Relaxed structures: Rb3AlF6

One point defect at a time was put into Rb3AlF6: Rb vacancy (8-fold site); Cu interstitial. The perfect cell has 30 atoms. Its lattice was held, and the atoms relaxed.

Rb3AlF6 (I4/m), relaxed in PBEsol:
{"group": "I4/m", "cell": {"a": 6.196, "c": 8.979}, "sites": [["Al", "2b", 0, 0, 0.5], ["F", "4e", 0, 0, 0.2959], ["F", "8h", 0.1453, 0.7439, 0.5], ["Rb", "2a", 0, 0, 0], ["Rb", "4d", 0, 0.5, 0.25]]}

A neutral Rb vacancy (8-fold site) in Rb3AlF6 (I4/m), 30-atom cell, spin-polarized, relaxed in PBEsol:
29
Lattice="0 6.196 0 6.196 0 0 3.098 -3.098 -13.4681" pbc="T T T"
F 4.908 -1.297 -13.346
Rb 9.165 3.07 -13.206
F 6.408 0.212 -11.868
Rb 5.985 3.027 -11.313
F 2.583 3.157 -10.56
Rb 6.361 -0.06 -9.222
F 4.33 1.743 -9.225
F 4.491 -1.964 -9.124
Al 3.132 3.059 -8.85
F 8.034 1.843 -8.487
F 1.994 -1.808 -8.377
F 3.629 2.951 -7.09
Rb 3.288 0.062 -6.814
Rb 6.312 3.091 -6.689
F 6.089 -0.051 -6.307
F 1.596 0.914 -4.635
Al 6.205 0.032 -4.477
F 5.326 1.624 -4.475
Rb 3.117 3.147 -4.525
F 4.613 -0.84 -4.355
F 7.085 4.639 -4.439
F 6.317 0.12 -2.647
Rb 2.969 0.033 -2.221
Rb 6.172 3.078 -2.14
F 2.76 2.916 -1.961
F 4.289 4.373 -0.534
F 4.294 1.802 -0.293
Al 3.042 3.102 -0.162
F 1.792 4.417 -0.153

A neutral Cu interstitial in Rb3AlF6 (I4/m), 30-atom cell, spin-polarized, relaxed in PBEsol:
31
Lattice="0 6.196 0 6.196 0 0 3.098 -3.098 -13.4681" pbc="T T T"
F 4.936 -1.421 -13.434
Al 6.194 -0.11 -13.292
F 4.9 1.172 -13.337
F 7.489 -1.381 -13.217
F 7.47 1.186 -13.161
F 6.057 -0.163 -11.475
Rb 6.17 3.012 -11.298
Rb 3.09 -0.107 -11.14
F 3.059 3.049 -10.976
F 4.387 1.73 -9.228
Al 3.094 3.002 -9.154
F 4.368 -1.891 -9.148
F 8 -1.905 -9.11
F 8.01 1.706 -9.149
Rb 6.166 -0.091 -8.762
Rb 6.184 2.971 -7.411
F 3.145 2.979 -7.327
Rb 3.005 -0.243 -6.77
F 6.721 -1.115 -5.827
F 5.356 0.995 -5.831
F 4.478 -0.959 -4.495
Al 6.049 -0.027 -4.493
F 1.444 0.863 -4.489
Rb 3.712 2.715 -4.49
Cu 7.003 3.265 -4.478
F 6.719 5.071 -3.164
F 5.356 0.987 -3.149
Rb 2.99 -0.236 -2.217
Rb 6.152 2.974 -1.562
F 3.241 3.065 -1.646
Rb 6.154 6.083 -0.215
